Relaxed structures: In3Al2P2As3

Films of In3Al2P2As3 with (010) faces were cut to different thicknesses. Each has the bulk's composition, and bare surfaces. Indices refer to the conventional cell of the ordered crystal (Cm). The in-plane lattice was held at the bulk's, and all atoms relaxed.

In3Al2P2As3 (Cm), relaxed in PBEsol (VASP):
{"group": "Cm", "cell": {"a": 13.663, "b": 4.133, "c": 10.087, "beta": 119.37}, "sites": [["Al", "2a", 0.2031, 0, 0.0494], ["Al", "2a", 0.2929, 0.5, 0.4401], ["As", "2a", 0.0094, 0, 0.0026], ["As", "2a", 0.2933, 0.5, 0.1952], ["As", "2a", 0.3876, 0, 0.5787], ["In", "2a", 0.0054, 0, 0.2597], ["In", "2a", 0.102, 0.5, 0.6567], ["In", "2a", 0.3964, 0, 0.8449], ["P", "2a", 0.1099, 0.5, 0.4096], ["P", "2a", 0.2, 0, 0.8132]]}

The (010) surface of In3Al2P2As3 (Cm), 4.1 Å film, relaxed in r2SCAN (VASP):
20
Lattice="12.4147 -0.0009 0 -2.7674 9.7226 0 0 0 15.0666" pbc="T T F"
As 10.398 2.896 6.149
As 5.097 4.901 6.143
As 3.579 0.808 6.338
P -0.352 6.804 6.366
P 6.45 8.53 6.365
In 10.804 0.564 7.241
In 5.338 2.533 7.216
In -0.21 4.434 7.217
Al 6.707 6.379 7.202
Al 1.116 8.329 7.319
Al 8.707 3.467 7.748
In 3.213 5.426 7.825
In 4.614 9.294 7.85
Al 1.884 1.518 7.865
In 10.161 7.394 7.851
P 7.239 1.942 8.7
P 1.626 3.669 8.702
As 8.403 5.669 8.729
As 0.273 0.04 8.923
As 2.807 7.758 8.917

The (010) surface of In3Al2P2As3 (Cm), 4.1 Å film, relaxed in PBEsol (VASP):
20
Lattice="12.3788 -0.0001 0 -2.7588 9.7027 0 0 0 15.0666" pbc="T T F"
As 10.377 2.886 6.132
As 5.089 4.89 6.136
As 3.582 0.806 6.295
P -0.356 6.786 6.348
P 6.433 8.515 6.354
In 5.319 2.528 7.225
In -0.214 4.426 7.228
Al 6.688 6.37 7.235
In 10.767 0.566 7.256
Al 1.105 8.315 7.332
Al 8.674 3.464 7.735
Al 1.878 1.518 7.832
In 3.198 5.417 7.811
In 10.129 7.379 7.841
In 4.596 9.278 7.839
P 7.213 1.934 8.718
P 1.623 3.664 8.712
As 8.392 5.657 8.771
As 0.279 0.039 8.931
As 2.808 7.738 8.935

The (010) surface of In3Al2P2As3 (Cm), 6.2 Å film, relaxed in r2SCAN (VASP):
30
Lattice="12.4147 -0.0009 0 -2.7674 9.7226 0 0 0 17.1333" pbc="T T F"
As 4.912 4.952 6.174
As 3.356 0.92 6.337
As 10.16 3.021 6.302
P -0.581 6.865 6.287
P 6.203 8.582 6.293
In 10.768 0.537 6.803
In 5.401 2.476 6.83
In -0.139 4.454 6.848
Al 6.704 6.406 6.903
Al 1.08 8.342 6.92
As 0.25 0.031 8.567
Al 2.318 1.395 8.567
P 7.206 1.906 8.567
Al 9.126 3.33 8.567
P 1.625 3.697 8.567
In 3.691 5.242 8.567
As 8.384 5.73 8.567
In -1.798 7.221 8.567
As 2.784 7.749 8.567
In 5.056 9.123 8.567
Al 6.704 6.406 10.23
Al 1.08 8.342 10.213
In 10.768 0.537 10.331
In 5.401 2.476 10.304
In -0.139 4.454 10.285
As 3.356 0.92 10.796
As 10.16 3.021 10.832
P -0.581 6.865 10.846
P 6.203 8.582 10.84
As 4.912 4.952 10.959

The (010) surface of In3Al2P2As3 (Cm), 6.2 Å film, relaxed in PBEsol (VASP):
30
Lattice="12.3788 -0.0001 0 -2.7588 9.7027 0 0 0 17.1333" pbc="T T F"
As 4.885 4.943 6.169
As 3.337 0.929 6.321
As 10.129 3.016 6.289
P -0.595 6.849 6.275
P 6.169 8.574 6.283
In 10.728 0.535 6.825
In 5.38 2.475 6.852
In -0.145 4.45 6.87
Al 6.681 6.398 6.927
Al 1.069 8.327 6.942
As 0.259 0.025 8.567
Al 2.336 1.391 8.567
P 7.191 1.896 8.567
Al 9.125 3.309 8.567
P 1.624 3.693 8.567
In 3.698 5.219 8.567
As 8.387 5.714 8.567
In -1.764 7.201 8.567
As 2.799 7.722 8.567
In 5.063 9.101 8.567
Al 6.681 6.398 10.207
Al 1.069 8.327 10.191
In 10.728 0.535 10.309
In 5.38 2.475 10.281
In -0.145 4.45 10.263
As 3.337 0.929 10.812
As 10.129 3.016 10.844
P 6.169 8.574 10.85
P -0.595 6.849 10.858
As 4.885 4.943 10.964

The (010) surface of In3Al2P2As3 (Cm), 8.3 Å film, relaxed in r2SCAN (VASP):
40
Lattice="12.4147 -0.0009 0 -2.7674 9.7226 0 0 0 19.1999" pbc="T T F"
As 4.928 4.952 6.123
As 3.353 0.918 6.321
As 10.132 3.015 6.26
P -0.557 6.866 6.281
P 6.214 8.583 6.3
In 10.726 0.565 6.926
In 5.335 2.504 6.95
In -0.225 4.461 6.954
Al 6.651 6.418 6.999
Al 1.036 8.371 7.038
Al 9.014 3.363 8.434
In 3.555 5.303 8.365
In -1.887 7.235 8.434
Al 2.231 1.429 8.451
In 4.99 9.153 8.468
As 0.205 0.045 8.626
P 7.138 1.919 8.618
P 1.556 3.709 8.581
As 8.321 5.749 8.636
As 2.725 7.797 8.672
As 10.316 2.935 10.528
As 3.498 0.888 10.564
As 5.029 4.906 10.574
P -0.453 6.781 10.582
P 6.38 8.57 10.619
In 0.167 4.293 10.732
Al 7.055 6.289 10.749
In 11.146 0.441 10.835
In 5.704 2.373 10.766
Al 1.423 8.225 10.766
Al 1.827 1.557 12.201
Al 8.627 3.509 12.162
In 10.158 7.365 12.25
In 4.599 9.322 12.246
In 3.135 5.427 12.274
P 7.034 2.005 12.919
P 1.39 3.723 12.9
As 8.177 5.779 12.879
As 2.54 7.877 12.94
As 0.105 0.091 13.077

The (010) surface of In3Al2P2As3 (Cm), 8.3 Å film, relaxed in PBEsol (VASP):
40
Lattice="12.3788 -0.0001 0 -2.7588 9.7027 0 0 0 19.1999" pbc="T T F"
As 4.908 4.94 6.119
As 10.107 3.009 6.242
As 3.34 0.925 6.293
P -0.573 6.851 6.279
P 6.185 8.572 6.293
In 10.683 0.566 6.955
In 5.31 2.502 6.98
In -0.236 4.459 6.988
Al 6.622 6.41 7.038
Al 1.017 8.36 7.071
Al 2.237 1.427 8.437
Al 9.002 3.349 8.424
In 3.55 5.287 8.363
In -1.871 7.219 8.442
In 4.987 9.134 8.468
As 0.209 0.043 8.638
P 7.123 1.909 8.625
P 1.555 3.706 8.591
As 8.314 5.734 8.658
As 2.732 7.774 8.685
As 3.504 0.883 10.542
As 10.301 2.923 10.515
As 5.019 4.894 10.562
P -0.446 6.761 10.575
P 6.365 8.557 10.609
In 0.177 4.282 10.732
In 11.118 0.435 10.837
In 5.698 2.368 10.758
Al 7.047 6.278 10.763
Al 1.433 8.2 10.776
Al 8.586 3.509 12.129
Al 1.812 1.559 12.162
In 3.115 5.417 12.245
In 10.12 7.353 12.22
In 4.574 9.31 12.212
P 6.996 2 12.921
P 1.375 3.721 12.907
As 8.15 5.776 12.907
As 2.538 7.86 12.958
As 0.098 0.089 13.081
